Relaxed structures: Fe3Ir2Ni5

A uniaxial stress strained Fe3Ir2Ni5 along [0001]. Positive strain is tensile. The atoms and the rest of the lattice relaxed, so that the only stress is the imposed one.

Fe3Ir2Ni5 (P3m1), -1.5% uniaxial strain along [0001], spin-polarized, relaxed in PBEsol (VASP):
{"group": "P3m1", "cell": {"a": 2.584, "c": 19.86}, "sites": [["Fe", "1c", "2/3", "1/3", 0.4453], ["Fe", "1c", "2/3", "1/3", 0.6555], ["Fe", "1c", "2/3", "1/3", 0.8514], ["Ir", "1a", 0, 0, 0.1488], ["Ir", "1a", 0, 0, 0.5512], ["Ni", "1a", 0, 0, 0.3499], ["Ni", "1a", 0, 0, 0.7526], ["Ni", "1a", 0, 0, 0.9477], ["Ni", "1c", "2/3", "1/3", 0.0454], ["Ni", "1c", "2/3", "1/3", 0.2522]]}

Fe3Ir2Ni5 (P3m1), +1.5% uniaxial strain along [0001], spin-polarized, relaxed in PBEsol (VASP):
{"group": "P3m1", "cell": {"a": 2.566, "c": 20.465}, "sites": [["Fe", "1c", "2/3", "1/3", 0.4459], ["Fe", "1c", "2/3", "1/3", 0.6551], ["Fe", "1c", "2/3", "1/3", 0.8511], ["Ir", "1a", 0, 0, 0.1489], ["Ir", "1a", 0, 0, 0.5513], ["Ni", "1a", 0, 0, 0.3503], ["Ni", "1a", 0, 0, 0.7523], ["Ni", "1a", 0, 0, 0.9474], ["Ni", "1c", "2/3", "1/3", 0.0452], ["Ni", "1c", "2/3", "1/3", 0.2526]]}

Fe3Ir2Ni5 (P3m1), +3% uniaxial strain along [0001], spin-polarized, relaxed in PBEsol (VASP):
{"group": "P3m1", "cell": {"a": 2.559, "c": 20.767}, "sites": [["Fe", "1c", "2/3", "1/3", 0.4459], ["Fe", "1c", "2/3", "1/3", 0.655], ["Fe", "1c", "2/3", "1/3", 0.8511], ["Ir", "1a", 0, 0, 0.1489], ["Ir", "1a", 0, 0, 0.5513], ["Ni", "1a", 0, 0, 0.3504], ["Ni", "1a", 0, 0, 0.7524], ["Ni", "1a", 0, 0, 0.9473], ["Ni", "1c", "2/3", "1/3", 0.0451], ["Ni", "1c", "2/3", "1/3", 0.2526]]}

Fe3Ir2Ni5 (P3m1), +3% uniaxial strain along [0001], other dimensions held, spin-polarized, relaxed in PBEsol (VASP):
{"group": "P3m1", "cell": {"a": 2.575, "c": 20.767}, "sites": [["Fe", "1c", "2/3", "1/3", 0.4458], ["Fe", "1c", "2/3", "1/3", 0.655], ["Fe", "1c", "2/3", "1/3", 0.8513], ["Ir", "1a", 0, 0, 0.1488], ["Ir", "1a", 0, 0, 0.5512], ["Ni", "1a", 0, 0, 0.3502], ["Ni", "1a", 0, 0, 0.7525], ["Ni", "1a", 0, 0, 0.9475], ["Ni", "1c", "2/3", "1/3", 0.0453], ["Ni", "1c", "2/3", "1/3", 0.2524]]}
